Relaxed structures: BiSbS3

Sheets with different numbers of (001) layers were taken from layered BiSbS3, stacked as in the bulk. Indices refer to the conventional cell of the ordered crystal (Cm). Each sheet stands free in vacuum, and its atoms and in-plane lattice relaxed.

A sheet of BiSbS3 (Cm), 1 layer, unstable to distortion according to a learned potential, relaxed in PBE+D3(BJ):
10
Lattice="7.3326 -0.0073 0 -1.0006 3.705 0 0 0 19.4025" pbc="T T F"
S 2.417 0.653 6.48
S 6.232 1.683 6.504
Sb 0.413 0.112 7.853
Bi 3.26 2.868 7.897
S 1.416 2.37 9.66
S 4.858 1.312 9.764
Sb 3.109 0.84 11.47
Bi 6.047 3.621 11.597
S 3.789 3.011 12.822
S 0.118 2.019 13.085

A sheet of BiSbS3 (Cm), 2 layers, relaxed in PBE+D3(BJ):
20
Lattice="7.3534 -0.0043 0 -1.0019 3.7099 0 0 0 28.2447" pbc="T T F"
S 2.409 0.651 6.474
S 6.247 1.687 6.478
Sb 0.392 0.106 7.825
Bi 3.242 2.866 7.896
S 1.411 2.371 9.663
S 4.825 1.303 9.765
Sb 3.061 0.827 11.49
Bi 5.983 3.606 11.502
S 3.773 3.009 12.843
S 0.183 2.04 12.893
S 1.852 0.5 15.34
S 5.605 1.514 15.477
Bi 2.717 2.724 16.733
Sb 6.215 3.669 16.763
S 0.845 2.218 18.501
S 4.269 1.153 18.622
Sb 2.518 0.68 20.322
Bi 5.463 3.466 20.469
S 3.192 2.852 21.676
S -0.499 1.856 21.958

A sheet of BiSbS3 (Cm), 3 layers, relaxed in PBE+D3(BJ):
30
Lattice="7.362 -0.0036 0 -1.0027 3.7129 0 0 0 37.087" pbc="T T F"
S 2.418 0.653 6.467
S 6.265 1.692 6.472
Sb 0.401 0.108 7.817
Bi 3.253 2.87 7.886
S 1.422 2.376 9.653
S 4.835 1.306 9.753
Sb 3.07 0.829 11.476
Bi 5.993 3.611 11.49
S 3.782 3.013 12.828
S 0.187 2.042 12.878
S 1.833 0.495 15.336
S 5.598 1.512 15.457
Bi 2.687 2.717 16.735
Sb 6.193 3.664 16.741
S 0.828 2.216 18.503
S 4.222 1.14 18.628
Sb 2.456 0.663 20.343
Bi 5.382 3.445 20.371
S 3.162 2.846 21.7
S -0.431 1.876 21.759
S 1.236 0.334 24.194
S 4.996 1.349 24.337
Bi 2.103 2.56 25.584
Sb 5.608 3.507 25.621
S 0.232 2.054 27.352
S 3.652 0.986 27.471
Sb 1.903 0.514 29.172
Bi 4.849 3.302 29.317
S 2.578 2.688 30.523
S 6.243 1.686 30.803
